Relaxed structures: Al2O3

Hydrostatic pressure was applied to Al2O3. The atoms and the lattice relaxed at each pressure.

Al2O3 (Pnnm), relaxed in PBEsol (CP2K):
{"group": "Pnnm", "cell": {"a": 4.69, "b": 9.729, "c": 3.018}, "sites": [["Al", "4g", 0.0703, 0.83, 0], ["O", "2a", 0, 0, 0], ["O", "4g", 0.2468, 0.7727, 0.5]]}

Al2O3 (Pnnm), at 4 GPa, relaxed in PBE (VASP):
{"group": "Pnnm", "cell": {"a": 4.387, "b": 9.43, "c": 3.002}, "sites": [["Al", "4g", 0.1583, 0.8379, 0], ["O", "2a", 0, 0, 0], ["O", "4g", 0.136, 0.297, 0]]}

Al2O3 (Pnnm), at 8 GPa, relaxed in PBE (VASP):
{"group": "Pnnm", "cell": {"a": 4.138, "b": 9.214, "c": 2.996}, "sites": [["Al", "4g", 0.2028, 0.8429, 0], ["O", "2a", 0, 0, 0], ["O", "4g", 0.0775, 0.3079, 0]]}

Al2O3 (Pnnm), at 8 GPa, relaxed in PBEsol (CP2K):
{"group": "Pnnm", "cell": {"a": 3.951, "b": 9.214, "c": 3.012}, "sites": [["Al", "4g", 0.2253, 0.846, 0], ["O", "2a", 0, 0, 0], ["O", "4g", 0.0482, 0.312, 0]]}
